Relaxed structures: Cr2CO

In Cr2CO, every Cr atom was replaced by Ti, V, Mn or Co. Each began in the structure of Cr2CO, and the atoms and the lattice relaxed within its symmetry.

Co2CO (P-6m2), held on the lattice of Cr2CO, spin-polarized, relaxed in PBE (GPAW):
{"group": "P-6m2", "cell": {"a": 2.718, "c": 5.321}, "sites": [["C", "1e", "2/3", "1/3", 0], ["Co", "2g", 0, 0, 0.2261], ["O", "1d", "1/3", "2/3", 0.5]]}
